Crystal record: MgPbZn3Se5 (I4mm)

This crystal was derived from MgPbCd3Te5 (I4mm; itself made from CdTe by substitution) by replacing Te by Se, then replacing Cd by Zn.

Method
We optimised the atoms and lattice with plane-wave PBEsol in VASP, keeping the symmetry. For comparison we relaxed it with the machine-learned potential PET-OMat-S.

Computing times, on virtual CPUs of a shared Intel Xeon server
Method | k-points | One run
PBEsol (VASP) | 8×8×8 | 2.4 min on 4 CPUs
PET-OMat-S | n/a | under 1 s on 1 CPU
One run is the wall time to compute the 10-atom cell from scratch, at fixed geometry with those k-points, plus any analysis of its bands, orbitals and charges, which differs between methods.

The cell's proportions changed by 27% as it relaxed. A machine-learned potential finds that this structure, once disturbed, distorts and gains at least 150 meV per atom. The density of states is a broadened average over interpolated bands, and can be 20% or more from the value at the Fermi level itself.

Structure
The crystal is tetragonal (I4mm). Its primitive cell in extended XYZ format, in Å:
10
Lattice="-3.6899 0 0 0 -3.6899 0 -1.845 1.845 16.3802" pbc="T T T"
Mg -3.69 0 0.251
Zn -1.845 -1.845 3.163
Zn -3.69 0 6.086
Zn -1.845 -1.845 8.96
Se -3.69 0 3.624
Se -1.845 -1.845 6.518
Se -3.69 0 9.54
Se -1.845 -1.845 13.994
Se -1.845 -1.845 0.697
Pb -3.69 0 12.687

Properties
Formation energy (eV/atom): PBEsol gives −0.533, PET-OMat-S gives −0.559
Volume per atom (Å³): PBEsol gives 22.30, PET-OMat-S gives 23.62
Density of states at E_F (states/eV per atom): PBEsol gives 0.17

It has no band gap in PBEsol, and the states at the Fermi level are mainly Se p.

Stability
At 0 K, PET-OMat-S finds it unstable, with imaginary vibration at the zone centre (down to 59i cm⁻¹).